Crystal record: Y5BiSc2O12 (P1)

This crystal was modelled from Y3ScO6 (R-3) by replacing 16.7% of the Y by Bi in an ordered pattern.

We optimised the atoms and lattice with plane-wave r2SCAN in VASP. We then ran the hybrid HSE06 (VASP) on the result.

Computing times, on virtual CPUs of a shared Intel Xeon server
Method | k-points | One run
r2SCAN (VASP) | 3×3×3 | 5.3 min on 4 CPUs
HSE06 (VASP) | 2×2×2 | 12 min on 16 CPUs
One run is the wall time to compute the 20-atom cell from scratch, at fixed geometry with those k-points, plus any analysis of its bands, orbitals and charges, which differs between methods.

Spin-orbit coupling is left out of the properties listed below, though the crystal holds Bi. Optical values are for the mean permittivity over polarisations, from direct transitions, broadened by 0.1 eV or more, and lack excitons, local fields and phonons. They have a k-mesh of their own (4×4×4), which can leave them a few per cent off. For HSE06 they come from the transitions of r2SCAN, all moved by the difference between the direct gaps, which can jump by a few tenths of an eV where that gap changes its k-point or its bands. The onset of absorption is not the band gap. In tests on known crystals, it was typically 23% too low in PBEsol and 8% too low in r2SCAN, but 9% too high with the hybrid HSE06.

The crystal is triclinic (P1). Its primitive cell in POSCAR format:
Y5BiSc2O12
1.0
4.7601 2.7506 3.6752
-4.752 2.7472 3.6673
0.0011 -5.4962 3.6701
O Sc Bi Y
12 2 1 5
Direct
0.9076 0.0386 0.6945
0.0935 0.9625 0.3065
0.6935 0.908 0.0397
0.3069 0.0805 0.9626
0.0263 0.6965 0.903
0.9512 0.3016 0.0968
0.4357 0.5896 0.1976
0.5787 0.4132 0.8033
0.1959 0.4335 0.5668
0.8072 0.5705 0.4149
0.5853 0.1944 0.4325
0.4164 0.8073 0.5701
0.998 0.9995 0.0012
0.5029 0.5012 0.5025
0.2457 0.4315 0.9415
0.7522 0.5698 0.0629
0.9368 0.2467 0.433
0.0625 0.754 0.5666
0.433 0.9412 0.2499
0.5707 0.0598 0.7541

Band gap (eV): r2SCAN gives 4.06, HSE06 gives 4.84
Formation energy (eV/atom): r2SCAN gives −3.588
Volume per atom (Å³): r2SCAN gives 14.40
Onset of strong absorption (10 per μm), in eV: r2SCAN gives 4.30, HSE06 gives 5.05

In r2SCAN the gap is indirect; the valence edge is mainly O p.

At 0 K, the machine-learned potential SevenNet-0 finds no imaginary vibration at the zone centre. Its r2SCAN energy of mixing from Y3ScO6 and Bi3ScO6 in the R-3 structure is +7 meV/atom.